Relaxed structures: C14H4S12

A uniaxial stress strained C14H4S12 along [010]. Positive strain is tensile. The atoms and the rest of the lattice relaxed, so that the only stress is the imposed one.

C14H4S12 (P-1), relaxed in HSE06+D3 (VASP):
{"group": "P-1", "cell": {"a": 6.332, "b": 6.522, "c": 12.266, "alpha": 97.66, "beta": 102.18, "gamma": 96.71}, "sites": [["C", "2i", 0.0006, 0.9083, 0.019], ["C", "2i", 0.2266, 0.4863, 0.4651], ["C", "2i", 0.2318, 0.3039, 0.5014], ["C", "2i", 0.2536, 0.9003, 0.8827], ["C", "2i", 0.3339, 0.326, 0.2763], ["C", "2i", 0.3403, 0.1416, 0.3131], ["C", "2i", 0.3871, 0.8453, 0.8151], ["H", "2i", 0.2511, 0.6323, 0.523], ["H", "2i", 0.2618, 0.2939, 0.5907], ["S", "2i", 0.1561, 0.1413, 0.8852], ["S", "2i", 0.1596, 0.7351, 0.9695], ["S", "2i", 0.1823, 0.5118, 0.3223], ["S", "2i", 0.1977, 0.0651, 0.4112], ["S", "2i", 0.4678, 0.0074, 0.7242], ["S", "2i", 0.4824, 0.6043, 0.8047]]}

C14H4S12 (P-1), +1% uniaxial strain along [010], relaxed in HSE06+D3 (VASP):
{"group": "P-1", "cell": {"a": 6.321, "b": 6.594, "c": 12.225, "alpha": 97.57, "beta": 102.23, "gamma": 96.76}, "sites": [["C", "2i", 0.0004, 0.091, 0.9812], ["C", "2i", 0.2274, 0.4828, 0.4667], ["C", "2i", 0.2306, 0.3016, 0.5024], ["C", "2i", 0.2538, 0.9004, 0.8825], ["C", "2i", 0.335, 0.3256, 0.2772], ["C", "2i", 0.3393, 0.1425, 0.3136], ["C", "2i", 0.3875, 0.8456, 0.8149], ["H", "2i", 0.2519, 0.6266, 0.5253], ["H", "2i", 0.2586, 0.2904, 0.5919], ["S", "2i", 0.1572, 0.7366, 0.9689], ["S", "2i", 0.1583, 0.1397, 0.8855], ["S", "2i", 0.1847, 0.5104, 0.3236], ["S", "2i", 0.1952, 0.0662, 0.4114], ["S", "2i", 0.4704, 0.0064, 0.7243], ["S", "2i", 0.4806, 0.6062, 0.8039]]}

C14H4S12 (P-1), +1% uniaxial strain along [010], relaxed in rVV10 (our DFT code):
{"group": "P-1", "cell": {"a": 6.178, "b": 6.404, "c": 12.057, "alpha": 79.47, "beta": 78.02, "gamma": 82.4}, "sites": [["C", "2i", 0.0195, 0.9043, 0.9818], ["C", "2i", 0.0425, 0.8558, 0.3081], ["C", "2i", 0.0761, 0.6644, 0.2714], ["C", "2i", 0.2349, 0.4893, 0.5487], ["C", "2i", 0.2703, 0.3001, 0.5127], ["C", "2i", 0.3653, 0.1016, 0.8838], ["C", "2i", 0.4453, 0.8375, 0.1881], ["H", "2i", 0.2764, 0.6362, 0.4905], ["H", "2i", 0.3413, 0.2861, 0.4232], ["S", "2i", 0.1183, 0.5272, 0.6918], ["S", "2i", 0.1889, 0.2719, 0.9739], ["S", "2i", 0.2022, 0.0553, 0.601], ["S", "2i", 0.2748, 0.8452, 0.8924], ["S", "2i", 0.2756, 0.0045, 0.2812], ["S", "2i", 0.3474, 0.584, 0.2011]]}

C14H4S12 (P-1), +1% uniaxial strain along [010], relaxed in r2SCAN+D3(BJ) (our DFT code):
{"group": "P-1", "cell": {"a": 6.157, "b": 6.445, "c": 12.13, "alpha": 97.46, "beta": 103.84, "gamma": 97.39}, "sites": [["C", "2i", 0.0019, 0.0944, 0.9818], ["C", "2i", 0.228, 0.4906, 0.4718], ["C", "2i", 0.2306, 0.3043, 0.5073], ["C", "2i", 0.2609, 0.9008, 0.8835], ["C", "2i", 0.3196, 0.3276, 0.2765], ["C", "2i", 0.323, 0.1385, 0.3124], ["C", "2i", 0.3984, 0.8466, 0.8166], ["H", "2i", 0.2608, 0.6384, 0.5315], ["H", "2i", 0.2667, 0.2919, 0.5978], ["S", "2i", 0.1579, 0.7287, 0.9681], ["S", "2i", 0.1662, 0.1481, 0.8874], ["S", "2i", 0.1723, 0.5189, 0.3258], ["S", "2i", 0.182, 0.0615, 0.4134], ["S", "2i", 0.4854, 0.0157, 0.7271], ["S", "2i", 0.4916, 0.6001, 0.8049]]}

C14H4S12 (P-1), +2% uniaxial strain along [010], relaxed in HSE06+D3 (VASP):
{"group": "P-1", "cell": {"a": 6.318, "b": 6.66, "c": 12.198, "alpha": 97.34, "beta": 102.44, "gamma": 96.64}, "sites": [["C", "2i", 0.0004, 0.09, 0.9809], ["C", "2i", 0.2269, 0.4805, 0.4658], ["C", "2i", 0.2297, 0.3009, 0.5018], ["C", "2i", 0.2533, 0.9001, 0.8827], ["C", "2i", 0.3362, 0.3254, 0.2767], ["C", "2i", 0.3402, 0.144, 0.3133], ["C", "2i", 0.3865, 0.8451, 0.815], ["H", "2i", 0.251, 0.6224, 0.5244], ["H", "2i", 0.257, 0.2896, 0.5915], ["S", "2i", 0.1572, 0.7388, 0.9698], ["S", "2i", 0.1587, 0.1376, 0.8852], ["S", "2i", 0.186, 0.5087, 0.3225], ["S", "2i", 0.1955, 0.0682, 0.411], ["S", "2i", 0.4689, 0.0037, 0.7237], ["S", "2i", 0.4789, 0.6075, 0.8044]]}

C14H4S12 (P-1), +2% uniaxial strain along [010], relaxed in rVV10 (our DFT code):
{"group": "P-1", "cell": {"a": 6.173, "b": 6.467, "c": 11.992, "alpha": 79.74, "beta": 78.09, "gamma": 82.52}, "sites": [["C", "2i", 0.0201, 0.9053, 0.9815], ["C", "2i", 0.0428, 0.8532, 0.3084], ["C", "2i", 0.0772, 0.6636, 0.2713], ["C", "2i", 0.2348, 0.4883, 0.5488], ["C", "2i", 0.2709, 0.3008, 0.5124], ["C", "2i", 0.365, 0.1025, 0.8838], ["C", "2i", 0.4459, 0.8364, 0.1881], ["H", "2i", 0.2769, 0.6334, 0.4906], ["H", "2i", 0.3429, 0.2868, 0.4227], ["S", "2i", 0.1165, 0.5269, 0.6923], ["S", "2i", 0.1874, 0.2702, 0.9747], ["S", "2i", 0.2024, 0.0587, 0.6007], ["S", "2i", 0.2754, 0.001, 0.282], ["S", "2i", 0.2759, 0.848, 0.8918], ["S", "2i", 0.349, 0.5848, 0.2007]]}

C14H4S12 (P-1), +2% uniaxial strain along [010], relaxed in r2SCAN+D3(BJ) (our DFT code):
{"group": "P-1", "cell": {"a": 6.151, "b": 6.509, "c": 12.095, "alpha": 97.38, "beta": 103.87, "gamma": 97.27}, "sites": [["C", "2i", 0.0024, 0.0935, 0.9818], ["C", "2i", 0.2284, 0.4884, 0.4728], ["C", "2i", 0.2301, 0.3035, 0.5081], ["C", "2i", 0.2613, 0.9008, 0.8835], ["C", "2i", 0.3194, 0.3274, 0.2768], ["C", "2i", 0.3219, 0.1398, 0.3126], ["C", "2i", 0.3989, 0.8465, 0.8166], ["H", "2i", 0.2619, 0.6343, 0.5328], ["H", "2i", 0.2659, 0.2905, 0.5987], ["S", "2i", 0.1571, 0.7305, 0.9681], ["S", "2i", 0.1674, 0.1463, 0.8874], ["S", "2i", 0.1727, 0.5175, 0.3264], ["S", "2i", 0.1799, 0.0635, 0.4134], ["S", "2i", 0.4868, 0.0137, 0.7269], ["S", "2i", 0.4913, 0.6018, 0.8048]]}

C14H4S12 (P-1), +3% uniaxial strain along [010], relaxed in HSE06+D3 (VASP) (doubtful: the cells may differ in a second way, such as a distortion that only some of them made, so their differences needn't come from the stated change):
{"group": "P-1", "cell": {"a": 6.289, "b": 6.726, "c": 12.266, "alpha": 80.23, "beta": 75.23, "gamma": 83.53}, "sites": [["C", "2i", 0.0197, 0.9106, 0.9808], ["C", "2i", 0.0515, 0.8462, 0.3105], ["C", "2i", 0.0867, 0.6664, 0.2729], ["C", "2i", 0.229, 0.48, 0.5503], ["C", "2i", 0.2654, 0.3019, 0.5136], ["C", "2i", 0.36, 0.1032, 0.882], ["C", "2i", 0.4492, 0.8366, 0.189], ["H", "2i", 0.2741, 0.6182, 0.4928], ["H", "2i", 0.3401, 0.2899, 0.4245], ["S", "2i", 0.1062, 0.5143, 0.6912], ["S", "2i", 0.1836, 0.259, 0.9727], ["S", "2i", 0.1939, 0.0731, 0.6002], ["S", "2i", 0.2704, 0.8633, 0.8875], ["S", "2i", 0.2786, 0.989, 0.2829], ["S", "2i", 0.3541, 0.5979, 0.2004]]}

C14H4S12 (P-1), +3% uniaxial strain along [010], relaxed in rVV10 (our DFT code):
{"group": "P-1", "cell": {"a": 6.173, "b": 6.531, "c": 11.924, "alpha": 80.03, "beta": 78.17, "gamma": 82.58}, "sites": [["C", "2i", 0.0206, 0.9064, 0.9811], ["C", "2i", 0.0443, 0.8504, 0.3086], ["C", "2i", 0.0796, 0.6627, 0.271], ["C", "2i", 0.2347, 0.4869, 0.5498], ["C", "2i", 0.2717, 0.3012, 0.5129], ["C", "2i", 0.3642, 0.1034, 0.8838], ["C", "2i", 0.4475, 0.8349, 0.1886], ["H", "2i", 0.2775, 0.6302, 0.4915], ["H", "2i", 0.3451, 0.287, 0.4227], ["S", "2i", 0.1131, 0.5266, 0.6935], ["S", "2i", 0.1858, 0.2684, 0.9757], ["S", "2i", 0.2016, 0.0618, 0.6006], ["S", "2i", 0.2762, 0.9972, 0.2833], ["S", "2i", 0.277, 0.8508, 0.8912], ["S", "2i", 0.3521, 0.5852, 0.2007]]}

C14H4S12 (P-1), +3% uniaxial strain along [010], relaxed in r2SCAN+D3(BJ) (our DFT code) (doubtful: the cells may differ in a second way, such as a distortion that only some of them made, so their differences needn't come from the stated change):
{"group": "P-1", "cell": {"a": 6.142, "b": 6.573, "c": 11.939, "alpha": 79.73, "beta": 77.75, "gamma": 82.74}, "sites": [["C", "2i", 0.0202, 0.9075, 0.9813], ["C", "2i", 0.0443, 0.8502, 0.3092], ["C", "2i", 0.0796, 0.6648, 0.2719], ["C", "2i", 0.233, 0.4851, 0.5487], ["C", "2i", 0.27, 0.3019, 0.5122], ["C", "2i", 0.3632, 0.1027, 0.8829], ["C", "2i", 0.4464, 0.8365, 0.1887], ["H", "2i", 0.2761, 0.6266, 0.4902], ["H", "2i", 0.3431, 0.2893, 0.4223], ["S", "2i", 0.1126, 0.5222, 0.6915], ["S", "2i", 0.1853, 0.2654, 0.9732], ["S", "2i", 0.201, 0.0657, 0.6001], ["S", "2i", 0.2742, 0.8551, 0.89], ["S", "2i", 0.2753, 0.9956, 0.2825], ["S", "2i", 0.351, 0.5908, 0.2012]]}

C14H4S12 (P-1), +3% uniaxial strain along [010], other dimensions held, relaxed in HSE06+D3 (VASP) (doubtful: the cells may differ in a second way, such as a distortion that only some of them made, so their differences needn't come from the stated change):
{"group": "P-1", "cell": {"a": 6.277, "b": 6.727, "c": 12.442, "alpha": 97.23, "beta": 104.11, "gamma": 96.69}, "sites": [["C", "2i", 0.0001, 0.0896, 0.9818], ["C", "2i", 0.2228, 0.4724, 0.4533], ["C", "2i", 0.2245, 0.2941, 0.4883], ["C", "2i", 0.2445, 0.9007, 0.8819], ["C", "2i", 0.3534, 0.325, 0.2746], ["C", "2i", 0.3562, 0.1448, 0.3101], ["C", "2i", 0.3681, 0.8434, 0.8121], ["H", "2i", 0.2398, 0.6114, 0.5112], ["H", "2i", 0.2441, 0.2822, 0.5762], ["S", "2i", 0.1565, 0.742, 0.9692], ["S", "2i", 0.1566, 0.1389, 0.8887], ["S", "2i", 0.1974, 0.505, 0.3139], ["S", "2i", 0.2036, 0.0645, 0.4004], ["S", "2i", 0.447, 0.9986, 0.7215], ["S", "2i", 0.4539, 0.6055, 0.7989]]}

C14H4S12 (P-1), +3% uniaxial strain along [010], other dimensions held, relaxed in rVV10 (our DFT code):
{"group": "P-1", "cell": {"a": 6.188, "b": 6.532, "c": 12.172, "alpha": 78.84, "beta": 77.31, "gamma": 81.93}, "sites": [["C", "2i", 0.02, 0.9062, 0.9821], ["C", "2i", 0.0387, 0.8576, 0.3086], ["C", "2i", 0.0734, 0.6699, 0.2727], ["C", "2i", 0.2355, 0.4826, 0.5459], ["C", "2i", 0.2716, 0.297, 0.5106], ["C", "2i", 0.3663, 0.1, 0.8832], ["C", "2i", 0.4426, 0.8406, 0.188], ["H", "2i", 0.2748, 0.6275, 0.4874], ["H", "2i", 0.3404, 0.2838, 0.4214], ["S", "2i", 0.1204, 0.5187, 0.6886], ["S", "2i", 0.1873, 0.2677, 0.9719], ["S", "2i", 0.2067, 0.0557, 0.6001], ["S", "2i", 0.2706, 0.0044, 0.2802], ["S", "2i", 0.2757, 0.8489, 0.8918], ["S", "2i", 0.3456, 0.5917, 0.2015]]}

C14H4S12 (P-1), +3% uniaxial strain along [010], other dimensions held, relaxed in r2SCAN+D3(BJ) (our DFT code) (doubtful: the cells may differ in a second way, such as a distortion that only some of them made, so their differences needn't come from the stated change):
{"group": "P-1", "cell": {"a": 6.149, "b": 6.574, "c": 12.163, "alpha": 78.82, "beta": 77.06, "gamma": 82.23}, "sites": [["C", "2i", 0.0194, 0.9073, 0.9822], ["C", "2i", 0.0384, 0.8585, 0.3093], ["C", "2i", 0.0727, 0.6728, 0.2737], ["C", "2i", 0.2343, 0.4787, 0.5448], ["C", "2i", 0.2697, 0.2955, 0.5097], ["C", "2i", 0.3658, 0.0988, 0.8827], ["C", "2i", 0.4409, 0.8432, 0.1877], ["H", "2i", 0.2729, 0.6217, 0.4859], ["H", "2i", 0.3374, 0.2832, 0.4206], ["S", "2i", 0.1208, 0.5134, 0.6865], ["S", "2i", 0.1872, 0.2646, 0.9697], ["S", "2i", 0.2057, 0.058, 0.5991], ["S", "2i", 0.2694, 0.0045, 0.2787], ["S", "2i", 0.2728, 0.8529, 0.8908], ["S", "2i", 0.3435, 0.5981, 0.2017]]}
